Relaxed structures: NbS2

Shear strain was applied to NbS2 between [11-20] and [1-100]. The strain is the decrease of the right angle between them, in hundredths of a radian. Only the atoms relaxed in the strained cells.

NbS2 (R3m), relaxed in r2SCAN+D3(BJ)-ATM+SOC (our DFT code):
{"group": "R3m", "cell": {"a": 3.337, "c": 18.361}, "sites": [["Nb", "3a", 0, 0, 0.0001], ["S", "3a", 0, 0, 0.582], ["S", "3a", 0, 0, 0.7511]]}

NbS2 (R3m), +0.75% shear strain between [11-20] and [1-100], relaxed in r2SCAN+D3(BJ) (our DFT code):
3
Lattice="-1.655 2.879 0 -3.3316 -0.0125 -0.0006 1.6612 -0.9561 6.0607" pbc="T T T"
Nb -0.003 0 0.001
S -3.323 1.911 1.551
S -1.662 0.955 4.505

NbS2 (R3m), +0.75% shear strain between [11-20] and [1-100], relaxed in rVV10 (our DFT code):
3
Lattice="-1.6754 2.9147 0 -3.3728 -0.0126 -0.0006 1.6817 -0.968 6.0934" pbc="T T T"
Nb -0.002 0 0.002
S -3.365 1.935 1.573
S -1.682 0.967 4.515

NbS2 (R3m), +0.75% shear strain between [11-20] and [1-100], relaxed in vdW-DF3-opt2 (Quantum ESPRESSO):
3
Lattice="-1.6499 2.8703 0 -3.3215 -0.0124 -0.0006 1.6561 -0.9532 5.9984" pbc="T T T"
Nb -0.002 0 0.002
S -3.314 1.905 1.565
S -1.657 0.952 4.428

NbS2 (R3m), +0.75% shear strain between [11-20] and [1-100], relaxed in HSE06+D3(BJ) (our DFT code):
3
Lattice="-1.6283 2.8326 0 -3.2779 -0.0123 -0.0006 1.6344 -0.9407 5.8329" pbc="T T T"
Nb -0.002 0 0.002
S -3.27 1.88 1.546
S -1.635 0.94 4.282

NbS2 (R3m), +0.75% shear strain between [11-20] and [1-100], relaxed in optB88-vdW (CP2K):
3
Lattice="-1.668 2.9018 0 -3.3579 -0.0126 -0.0006 1.6743 -0.9637 6.1049" pbc="T T T"
Nb -0.003 0 0.002
S -3.35 1.926 1.575
S -1.675 0.963 4.525

NbS2 (R3m), +1.5% shear strain between [11-20] and [1-100], relaxed in r2SCAN+D3(BJ) (our DFT code):
3
Lattice="-1.6441 2.8728 0 -3.3316 -0.0249 -0.0006 1.6575 -0.9499 6.0607" pbc="T T T"
Nb -0.005 0 0.001
S -3.315 1.898 1.551
S -1.657 0.949 4.505

NbS2 (R3m), +1.5% shear strain between [11-20] and [1-100], relaxed in rVV10 (our DFT code):
3
Lattice="-1.6645 2.9084 0 -3.3728 -0.0252 -0.0006 1.678 -0.9617 6.0934" pbc="T T T"
Nb -0.005 0 0.002
S -3.356 1.922 1.573
S -1.677 0.961 4.515

NbS2 (R3m), +1.5% shear strain between [11-20] and [1-100], relaxed in vdW-DF3-opt2 (Quantum ESPRESSO):
3
Lattice="-1.6392 2.8641 0 -3.3215 -0.0249 -0.0006 1.6525 -0.947 5.9984" pbc="T T T"
Nb -0.005 0 0.002
S -3.305 1.893 1.565
S -1.652 0.946 4.428

NbS2 (R3m), +1.5% shear strain between [11-20] and [1-100], relaxed in HSE06+D3(BJ) (our DFT code):
3
Lattice="-1.6176 2.8265 0 -3.2779 -0.0245 -0.0006 1.6308 -0.9346 5.8329" pbc="T T T"
Nb -0.004 0 0.002
S -3.262 1.868 1.546
S -1.63 0.934 4.282

NbS2 (R3m), +1.5% shear strain between [11-20] and [1-100], relaxed in optB88-vdW (CP2K):
3
Lattice="-1.6571 2.8955 0 -3.3579 -0.0251 -0.0006 1.6706 -0.9574 6.1049" pbc="T T T"
Nb -0.005 0 0.002
S -3.341 1.913 1.575
S -1.669 0.956 4.525

NbS2 (R3m), +2.25% shear strain between [11-20] and [1-100], relaxed in r2SCAN+D3(BJ) (our DFT code):
3
Lattice="-1.6333 2.8666 0 -3.3316 -0.0374 -0.0006 1.6539 -0.9437 6.0607" pbc="T T T"
Nb -0.008 0 0.001
S -3.307 1.886 1.551
S -1.652 0.942 4.505

NbS2 (R3m), +2.25% shear strain between [11-20] and [1-100], relaxed in rVV10 (our DFT code):
3
Lattice="-1.6535 2.902 0 -3.3728 -0.0379 -0.0006 1.6744 -0.9553 6.0934" pbc="T T T"
Nb -0.007 0 0.002
S -3.348 1.909 1.573
S -1.672 0.954 4.515

NbS2 (R3m), +2.25% shear strain between [11-20] and [1-100], relaxed in LDA (GPAW):
3
Lattice="-1.6048 2.8164 0 -3.2734 -0.0368 -0.0006 1.625 -0.9271 5.8231" pbc="T T T"
Nb -0.007 0 0.003
S -3.249 1.853 1.546
S -1.623 0.926 4.271

NbS2 (R3m), +2.25% shear strain between [11-20] and [1-100], relaxed in vdW-DF3-opt2 (Quantum ESPRESSO):
3
Lattice="-1.6284 2.8579 0 -3.3215 -0.0373 -0.0006 1.6489 -0.9408 5.9984" pbc="T T T"
Nb -0.007 0 0.002
S -3.297 1.88 1.565
S -1.647 0.94 4.428

NbS2 (R3m), +2.25% shear strain between [11-20] and [1-100], relaxed in r2SCAN+D3(BJ)-ATM+SOC (our DFT code):
3
Lattice="-1.636 2.8713 0 -3.3372 -0.0375 -0.0006 1.6567 -0.9452 6.1203" pbc="T T T"
Nb -0.008 0 0.001
S -3.312 1.889 1.551
S -1.654 0.944 4.565

NbS2 (R3m), +2.25% shear strain between [11-20] and [1-100], relaxed in HSE06+D3(BJ) (our DFT code):
3
Lattice="-1.607 2.8203 0 -3.2779 -0.0368 -0.0006 1.6273 -0.9284 5.8329" pbc="T T T"
Nb -0.007 0 0.002
S -3.254 1.855 1.546
S -1.625 0.927 4.282

NbS2 (R3m), +2.25% shear strain between [11-20] and [1-100], relaxed in optB88-vdW (CP2K):
3
Lattice="-1.6462 2.8892 0 -3.3579 -0.0377 -0.0006 1.667 -0.9511 6.1049" pbc="T T T"
Nb -0.008 0 0.002
S -3.333 1.901 1.575
S -1.664 0.95 4.525
